Relaxed structures from a DFT study of Mo on Zr's site in Pb2ZrTiO6 (R3m)

They can include metastable forms and reference structures, such as a clean host or a free molecule. Learned potentials proposed many of the starting structures, and made any amorphous part.

A periodic cell (MoO36Pb12Ti6Zr5, charge -3, atomic moments summing to 1 μB), relaxed in r2SCAN:
60
Lattice="5.7339 -6.621 -4.7477 -2.867 8.2762 -4.7477 5.7339 6.621 4.7477" pbc="T T T"
O 4.227 2.427 -7.552
Ti 2.904 1.689 -6.298
O 5.75 -1.635 -5.326
O 4.266 0.777 -5.299
O 2.842 3.289 -5.289
O 1.422 5.737 -5.327
O 4.32 5.691 -5.299
O 7.146 5.678 -5.294
Pb 5.741 3.453 -4.853
Pb 2.905 -1.618 -4.769
Pb 0.013 3.333 -4.804
Zr 5.746 0.008 -3.909
Zr 2.846 5.01 -3.916
Zr 8.624 4.969 -3.91
O 4.23 -0.907 -2.875
O 7.22 -0.904 -2.85
O 1.385 4.023 -2.871
O 4.336 4.043 -2.877
O 7.119 4.029 -2.88
O 2.811 6.705 -2.853
O 8.603 6.719 -2.898
O 4.252 8.995 -2.874
O 7.253 9.046 -2.89
O 5.666 1.715 -2.848
O 1.525 9.097 -2.842
Pb 5.827 -3.283 -2.454
Pb 2.944 1.783 -2.46
Pb 8.627 1.705 -2.426
Pb 5.735 6.719 -2.418
Pb -0.002 6.758 -2.445
Ti 8.602 -1.651 -1.565
Ti 5.738 3.324 -1.568
Ti 2.853 -1.647 -1.528
Ti 0.028 3.317 -1.534
Ti 2.847 8.281 -1.547
O 8.684 -0.013 -0.577
O 7.151 2.378 -0.57
O 10.012 2.485 -0.581
O 5.726 4.978 -0.581
O 4.29 7.415 -0.558
O 7.142 7.445 -0.598
O 2.906 9.934 -0.566
O 4.288 12.405 -0.579
O 2.884 -0.059 -0.505
O 4.306 2.448 -0.521
O 1.392 2.477 -0.52
O 1.412 7.465 -0.54
Pb 5.631 0.166 -0.056
Pb 0.03 0.053 -0.036
Pb 2.888 4.911 -0.019
Mo 2.839 1.633 0.761
Zr 8.593 1.663 0.843
Zr 5.748 6.621 0.838
O 8.59 3.398 1.847
O 2.874 3.38 1.869
O 4.26 5.691 1.866
O 7.275 5.766 1.86
O 5.713 8.359 1.87
O 4.403 10.706 1.858
Pb 5.576 3.262 2.281

A periodic cell (MoO36Pb12Ti6Zr5, charge +2), relaxed in DD-RSH-CAM:
60
Lattice="5.7339 -6.621 -4.7477 -2.867 8.2762 -4.7477 5.7339 6.621 4.7477" pbc="T T T"
O 4.39 2.519 -7.84
Ti 2.78 1.6 -6.169
O 4.295 0.846 -5.355
O 4.307 5.814 -5.356
O 5.76 -1.675 -5.335
O 2.88 3.292 -5.347
O 1.426 5.824 -5.32
O 7.137 5.807 -5.33
Pb 2.893 -1.681 -4.71
Pb 0.012 3.343 -4.687
Pb 5.732 3.302 -4.75
Zr 5.747 0.005 -3.865
Zr 2.882 4.975 -3.872
Zr 8.606 4.978 -3.87
O 1.328 9.16 -3.084
O 4.23 -0.88 -2.879
O 7.27 -0.915 -2.891
O 5.769 1.755 -2.881
O 1.356 4.103 -2.879
O 4.394 4.108 -2.871
O 2.84 6.755 -2.891
O 8.581 6.756 -2.885
O 4.157 9.073 -2.86
O 7.293 9.067 -2.869
O 7.092 4.11 -2.846
Pb 5.666 -3.265 -2.385
Pb 2.863 1.679 -2.426
Pb 8.54 1.832 -2.396
Pb 0.027 6.549 -2.388
Pb 5.794 6.479 -2.411
Ti 2.868 -1.611 -1.464
Ti 0.003 3.277 -1.464
Ti 5.702 3.3 -1.463
Ti 8.601 -1.548 -1.444
Ti 2.977 8.231 -1.438
O 2.868 0.063 -0.598
O 1.478 2.449 -0.582
O 4.241 2.447 -0.59
O 7.142 2.484 -0.559
O 5.706 4.941 -0.571
O 1.456 7.439 -0.615
O 2.846 9.909 -0.58
O 4.309 12.44 -0.557
O 8.59 -0.001 -0.526
O 10.051 2.492 -0.537
O 4.278 7.413 -0.524
O 7.167 7.415 -0.536
Pb 5.783 -0.017 -0.037
Pb 11.411 -0.009 -0.03
Pb 2.846 5.037 -0.045
Mo 2.859 1.663 0.824
Zr 8.599 1.659 0.951
Zr 5.718 6.595 0.953
O 2.845 3.2 1.675
O 8.596 3.405 1.905
O 4.204 5.655 1.885
O 7.236 5.715 1.9
O 5.739 8.36 1.897
O 4.366 10.696 1.89
Pb 5.811 3.34 2.366

A periodic cell (MoO36Pb12Ti6Zr5, charge +1, atomic moments summing to 0.9 μB), relaxed in r2SCAN:
60
Lattice="5.7339 -6.621 -4.7477 -2.867 8.2762 -4.7477 5.7339 6.621 4.7477" pbc="T T T"
O 4.366 2.397 -7.7
Ti 2.818 1.631 -6.219
O 5.693 -1.682 -5.286
O 4.312 0.828 -5.31
O 2.906 3.304 -5.327
O 4.351 5.713 -5.343
O 7.153 5.745 -5.346
O 1.452 5.828 -5.305
Pb 2.903 -1.621 -4.784
Pb 5.688 3.376 -4.812
Zr 5.747 0.024 -3.865
Zr 2.855 4.974 -3.885
Zr 8.573 5.02 -3.885
O 7.242 -0.993 -2.874
O 4.203 -0.84 -2.853
O 2.935 6.725 -2.883
O 8.637 6.74 -2.852
O 1.404 9.001 -2.924
O 7.295 9.079 -2.858
O 5.711 1.74 -2.835
O 1.353 4.08 -2.839
O 4.378 4.091 -2.848
O 7.104 4.061 -2.847
O 4.197 9.088 -2.849
Pb 8.637 1.901 -2.474
Pb 5.635 6.604 -2.452
Pb -0.053 6.74 -2.461
Pb 5.717 -3.266 -2.442
Pb 2.914 1.678 -2.421
Ti 2.88 -1.63 -1.492
Ti 8.598 -1.558 -1.472
Ti 0.037 3.326 -1.467
Ti 5.735 3.304 -1.484
Ti 2.871 8.301 -1.509
O 10.029 2.465 -0.557
O 5.708 4.969 -0.573
O 1.471 7.368 -0.561
O 4.278 7.436 -0.556
O 2.842 9.913 -0.567
O 8.573 -0.034 -0.5
O 2.864 0.059 -0.535
O 1.424 2.433 -0.495
O 4.329 2.408 -0.502
O 7.184 2.498 -0.54
O 7.182 7.445 -0.524
O 4.33 12.407 -0.541
Pb 5.723 0.077 -0.058
Pb 2.846 5.116 -0.12
Pb 0.042 0.113 -0.042
Pb 5.703 9.965 0.01
Mo 2.886 1.68 0.857
Zr 8.619 1.674 0.901
Zr 5.723 6.617 0.904
O 2.896 3.206 1.759
O 8.626 3.428 1.904
O 4.199 5.649 1.866
O 7.218 5.708 1.918
O 5.723 8.358 1.902
O 4.327 10.652 1.886
Pb 5.785 3.404 2.298
